Trigonal LaSc2S3 from first principles

LaSc2S3 was built from YSc2S3 (P-3m1) by replacing Y by La.

We optimised the atoms and lattice with plane-wave r2SCAN, keeping the symmetry. For comparison we relaxed it with PBEsol.

Computing times, on virtual CPUs of a shared AMD EPYC server
Method | k-points | One run
r2SCAN | 11×11×4 | 30 s on 1 CPU
PBEsol | 11×11×4 | 22 s on 1 CPU
One run is the wall time to compute the 6-atom cell from scratch, at fixed geometry with those k-points, plus any analysis of its bands, orbitals and charges, which differs between methods.

The formation energy's elemental references include the S8 molecule. The plasma energy is the unscreened one, from the bands' slopes on the Fermi surface, which was sampled on a fine grid of its own, and not on the k-mesh. It is not the plasmon's energy, which is shifted by transitions between bands. Among metals that have been measured, Drude fits to optical data mostly come within 10% of such values for simple and noble metals. They are up to about 40% lower for transition metals and their compounds, and lower still for strongly correlated ones. The mean over directions is a root mean square. The resistivity is only the part that phonons cause in a perfect, ordered crystal, by the Boltzmann equation with harmonic phonons and no thermal expansion. In tests, half of 74 compounds measured 1.1 to 2 times r2SCAN's value, or 1.2 to 2.1 times PBEsol's, in part from their defects. A quarter measured more, carbides often several times as much, and a few about a third less than was computed. The mean over directions is the inverse of the mean conductivity, and is near a polycrystal's value.

{"space_group": "P-3m1 (No. 164)", "abc_angstrom": [3.793, 3.793, 9.677], "angles": [90, 90, 120], "sites": [["S", "1b", 0, 0, 0.5], ["S", "2d", 0.6667, 0.3333, 0.2003], ["Sc", "2d", 0.3333, 0.6667, 0.3436], ["La", "1a", 0, 0, 0]]}

At 0 K, r2SCAN finds no imaginary vibration in a supercell of 192 atoms.

Property | r2SCAN | PBEsol
Formation energy (eV/atom) | −2.219 | −2.074
Volume per atom (Å³) | 20.09 | 19.30
Resistivity from phonons at 300 K (mean over directions), in μΩ cm | 28.3 | 22.0
Drude plasma energy (mean over directions), in eV | 5.27 | 5.43

It has no band gap in r2SCAN.